Crystal record: Ti2TaW6 (C2/m)

The starting structure is a calculated one from the Alexandria database (agm005661137).

Our DFT code relaxed the cell in r2SCAN, with our DFT code's soft PAW datasets, plane waves to 500 eV, Gaussian smearing of 0.1 eV. A copy was also relaxed with the hybrid HSE06 (our DFT code), PBEsol (our DFT code) and the machine-learned potential PET-OMat-S.

Computing times, on virtual CPUs of a shared AMD EPYC server
Method | k-points | One run
r2SCAN (our DFT code) | 8×8×7 | 1.8 min on 1 CPU
r2SCAN (VASP) | 8×8×7 | not given
PBEsol (our DFT code) | 8×8×7 | 83 s on 1 CPU
MS2 (VASP) | 8×8×7 | not given
r2SCAN-L (VASP) | 8×8×7 | not given
HSE06 (our DFT code) | 8×8×7 | 68 s on 12 CPUs
HSE12 (our DFT code) | 8×8×7 | 66 s on 12 CPUs
PET-OMat-S | n/a | under 1 s on 1 CPU
PBEsol+DMFT (w2dynamics) | 8×8×8 | not given
One run is the wall time to compute the 9-atom cell from scratch, at fixed geometry with those k-points, plus any analysis of its bands, orbitals and charges, which differs between methods. DMFT's k-points and times are for primitive cells, which can have fewer atoms, and one run covers its bands and all the iterations of its loop.

HSE06 tends to make a metal's bands too wide and its moments too large, so a GGA is often nearer to measurement. The density of states is a broadened average over interpolated bands, and can be 20% or more from the value at the Fermi level itself.

Monoclinic, C2/m (No. 12), with a = 13.114 Å, b = 4.471 Å, c = 5.281 Å, β = 110.8°
Ti 4i (0.1139, 0, 0.567)
Ta 2a (0, 0, 0)
W 4i (0.2253, 0, 0.124), 4i (0.6655, 0, 0.328), 4i (0.4458, 0, 0.226)

Property | r2SCAN | HSE06 | PBEsol | PET-OMat-S
Formation energy (eV/atom) | −0.061 | −0.037 | −0.079 | −0.068
Volume per atom (Å³) | 16.08 | 16.02 | 15.78 | 16.34
Bulk modulus (GPa) | n/a | n/a | 256 | 230
Density of states at E_F (states/eV per atom) | 0.81 | 0.69 | 0.81 | n/a
Shear modulus (GPa) | n/a | n/a | 90 | 70
Debye temperature from elasticity (K) | n/a | n/a | 316 | 280
Highest phonon at Γ (cm⁻¹) | n/a | n/a | 291 | 270

It has no band gap in r2SCAN, and the states at the Fermi level are mainly W d and Ti d. It has none in HSE06 or HSE12 either. Dynamical mean-field theory (PBEsol+DMFT in w2dynamics; U = 3.7 eV and J = 0.57 eV on Ti d) describes the paramagnet at 600 K. Such results depend on U and J. The paramagnet is a Fermi liquid. It has a mass enhancement of 1.1 and no large unscreened d moment.

At 0 K, PBEsol finds no imaginary vibration at the zone centre.